Relaxed structures: TaPt2

A uniaxial stress strained TaPt2 along [100]. Positive strain is tensile. The atoms and the rest of the lattice relaxed, so that the only stress is the imposed one.

TaPt2 (Cmcm), relaxed in OFR2 (VASP):
{"group": "Cmcm", "cell": {"a": 8.399, "b": 4.797, "c": 4.748}, "sites": [["Pt", "8g", 0.1624, 0.2182, 0.25], ["Ta", "4c", 0, 0.2703, 0.75]]}

TaPt2 (Cmcm), relaxed in optB88-vdW (SIESTA):
{"group": "Cmcm", "cell": {"a": 8.511, "b": 4.825, "c": 4.796}, "sites": [["Pt", "8g", 0.1617, 0.224, 0.25], ["Ta", "4c", 0, 0.2674, 0.75]]}

TaPt2 (Cmcm), -1.5% uniaxial strain along [100], relaxed in PBEsol (our DFT code):
{"group": "Cmcm", "cell": {"a": 8.265, "b": 4.821, "c": 4.745}, "sites": [["Pt", "8g", 0.1635, 0.2115, 0.75], ["Ta", "4c", 0, 0.2756, 0.25]]}

TaPt2 (Cmcm), -1.5% uniaxial strain along [100], relaxed in r2SCAN (our DFT code):
{"group": "Cmcm", "cell": {"a": 8.309, "b": 4.833, "c": 4.787}, "sites": [["Pt", "8g", 0.163, 0.2193, 0.75], ["Ta", "4c", 0, 0.2689, 0.25]]}

TaPt2 (Cmcm), -1.5% uniaxial strain along [100], relaxed in OFR2 (VASP):
{"group": "Cmcm", "cell": {"a": 8.273, "b": 4.821, "c": 4.768}, "sites": [["Pt", "8g", 0.1633, 0.2174, 0.75], ["Ta", "4c", 0, 0.271, 0.25]]}

TaPt2 (Cmcm), -1.5% uniaxial strain along [100], relaxed in HSE06 (our DFT code):
{"group": "Cmcm", "cell": {"a": 8.302, "b": 4.819, "c": 4.775}, "sites": [["Pt", "8g", 0.1629, 0.2208, 0.75], ["Ta", "4c", 0, 0.2668, 0.25]]}

TaPt2 (Cmcm), -1.5% uniaxial strain along [100], relaxed in optB88-vdW (SIESTA):
{"group": "Cmcm", "cell": {"a": 8.386, "b": 4.849, "c": 4.814}, "sites": [["Pt", "8g", 0.1627, 0.2224, 0.75], ["Ta", "4c", 0, 0.2685, 0.25]]}

TaPt2 (Cmcm), -0.75% uniaxial strain along [100], relaxed in PBEsol (our DFT code):
{"group": "Cmcm", "cell": {"a": 8.328, "b": 4.783, "c": 4.783}, "sites": [["Pt", "8g", 0.1628, 0.2521, 0.25], ["Ta", "4c", 0, 0.2487, 0.75]]}

TaPt2 (Cmcm), -0.75% uniaxial strain along [100], relaxed in r2SCAN (our DFT code):
{"group": "Cmcm", "cell": {"a": 8.372, "b": 4.806, "c": 4.802}, "sites": [["Pt", "8g", 0.1623, 0.2546, 0.25], ["Ta", "4c", 0, 0.2472, 0.75]]}

TaPt2 (Cmcm), -0.75% uniaxial strain along [100], relaxed in OFR2 (VASP):
{"group": "Cmcm", "cell": {"a": 8.336, "b": 4.792, "c": 4.788}, "sites": [["Pt", "8g", 0.1626, 0.2544, 0.25], ["Ta", "4c", 0, 0.2472, 0.75]]}

TaPt2 (Cmcm), -0.75% uniaxial strain along [100], relaxed in HSE06 (our DFT code):
{"group": "Cmcm", "cell": {"a": 8.365, "b": 4.794, "c": 4.788}, "sites": [["Pt", "8g", 0.1622, 0.255, 0.25], ["Ta", "4c", 0, 0.2471, 0.75]]}

TaPt2 (Cmcm), -0.75% uniaxial strain along [100], relaxed in optB88-vdW (SIESTA):
{"group": "Cmcm", "cell": {"a": 8.45, "b": 4.827, "c": 4.825}, "sites": [["Pt", "8g", 0.162, 0.2543, 0.25], ["Ta", "4c", 0, 0.2473, 0.75]]}

TaPt2 (Cmcm), +0.75% uniaxial strain along [100], relaxed in PBEsol (our DFT code):
{"group": "Cmcm", "cell": {"a": 8.453, "b": 4.787, "c": 4.715}, "sites": [["Pt", "8g", 0.1623, 0.2126, 0.25], ["Ta", "4c", 0, 0.2746, 0.75]]}

TaPt2 (Cmcm), +0.75% uniaxial strain along [100], relaxed in r2SCAN (our DFT code):
{"group": "Cmcm", "cell": {"a": 8.498, "b": 4.797, "c": 4.758}, "sites": [["Pt", "8g", 0.1615, 0.2213, 0.25], ["Ta", "4c", 0, 0.2674, 0.75]]}

TaPt2 (Cmcm), +0.75% uniaxial strain along [100], relaxed in OFR2 (VASP):
{"group": "Cmcm", "cell": {"a": 8.462, "b": 4.785, "c": 4.738}, "sites": [["Pt", "8g", 0.1619, 0.2188, 0.25], ["Ta", "4c", 0, 0.2698, 0.75]]}

TaPt2 (Cmcm), +0.75% uniaxial strain along [100], relaxed in HSE06 (our DFT code):
{"group": "Cmcm", "cell": {"a": 8.492, "b": 4.783, "c": 4.748}, "sites": [["Pt", "8g", 0.1613, 0.2235, 0.25], ["Ta", "4c", 0, 0.2652, 0.75]]}

TaPt2 (Cmcm), +0.75% uniaxial strain along [100], relaxed in optB88-vdW (SIESTA):
{"group": "Cmcm", "cell": {"a": 8.577, "b": 4.811, "c": 4.793}, "sites": [["Pt", "8g", 0.1611, 0.2295, 0.25], ["Ta", "4c", 0, 0.2634, 0.75]]}

TaPt2 (Cmcm), +1.5% uniaxial strain along [100], relaxed in PBEsol (our DFT code):
{"group": "Cmcm", "cell": {"a": 8.516, "b": 4.775, "c": 4.706}, "sites": [["Pt", "8g", 0.1619, 0.213, 0.25], ["Ta", "4c", 0, 0.2742, 0.75]]}

TaPt2 (Cmcm), +1.5% uniaxial strain along [100], relaxed in AM05 (VASP):
{"group": "Cmcm", "cell": {"a": 8.505, "b": 4.765, "c": 4.69}, "sites": [["Pt", "8g", 0.1621, 0.2118, 0.25], ["Ta", "4c", 0, 0.275, 0.75]]}

TaPt2 (Cmcm), +1.5% uniaxial strain along [100], relaxed in r2SCAN (our DFT code):
{"group": "Cmcm", "cell": {"a": 8.562, "b": 4.785, "c": 4.749}, "sites": [["Pt", "8g", 0.161, 0.2222, 0.25], ["Ta", "4c", 0, 0.2668, 0.75]]}

TaPt2 (Cmcm), +1.5% uniaxial strain along [100], relaxed in OFR2 (VASP):
{"group": "Cmcm", "cell": {"a": 8.525, "b": 4.774, "c": 4.729}, "sites": [["Pt", "8g", 0.1614, 0.2194, 0.25], ["Ta", "4c", 0, 0.2692, 0.75]]}

TaPt2 (Cmcm), +1.5% uniaxial strain along [100], relaxed in HSE06 (our DFT code):
{"group": "Cmcm", "cell": {"a": 8.555, "b": 4.771, "c": 4.74}, "sites": [["Pt", "8g", 0.1607, 0.2246, 0.25], ["Ta", "4c", 0, 0.2645, 0.75]]}

TaPt2 (Cmcm), +1.5% uniaxial strain along [100], relaxed in optB88-vdW (SIESTA):
{"group": "Cmcm", "cell": {"a": 8.641, "b": 4.801, "c": 4.783}, "sites": [["Pt", "8g", 0.1606, 0.2312, 0.25], ["Ta", "4c", 0, 0.2621, 0.75]]}

TaPt2 (Cmcm), +1.5% uniaxial strain along [100], other dimensions held, relaxed in PBEsol (our DFT code):
{"group": "Cmcm", "cell": {"a": 8.516, "b": 4.799, "c": 4.724}, "sites": [["Pt", "8g", 0.1619, 0.2137, 0.25], ["Ta", "4c", 0, 0.2732, 0.75]]}

TaPt2 (Cmcm), +1.5% uniaxial strain along [100], other dimensions held, relaxed in r2SCAN (our DFT code):
{"group": "Cmcm", "cell": {"a": 8.562, "b": 4.809, "c": 4.767}, "sites": [["Pt", "8g", 0.1609, 0.2228, 0.25], ["Ta", "4c", 0, 0.2659, 0.75]]}

TaPt2 (Cmcm), +1.5% uniaxial strain along [100], other dimensions held, relaxed in OFR2 (VASP):
{"group": "Cmcm", "cell": {"a": 8.525, "b": 4.797, "c": 4.748}, "sites": [["Pt", "8g", 0.1614, 0.2202, 0.25], ["Ta", "4c", 0, 0.2683, 0.75]]}

TaPt2 (Cmcm), +1.5% uniaxial strain along [100], other dimensions held, relaxed in HSE06 (our DFT code):
{"group": "Cmcm", "cell": {"a": 8.555, "b": 4.794, "c": 4.757}, "sites": [["Pt", "8g", 0.1607, 0.2249, 0.25], ["Ta", "4c", 0, 0.2639, 0.75]]}

TaPt2 (Cmcm), +1.5% uniaxial strain along [100], other dimensions held, relaxed in optB88-vdW (SIESTA):
{"group": "Cmcm", "cell": {"a": 8.641, "b": 4.822, "c": 4.801}, "sites": [["Pt", "8g", 0.1605, 0.2316, 0.25], ["Ta", "4c", 0, 0.2616, 0.75]]}
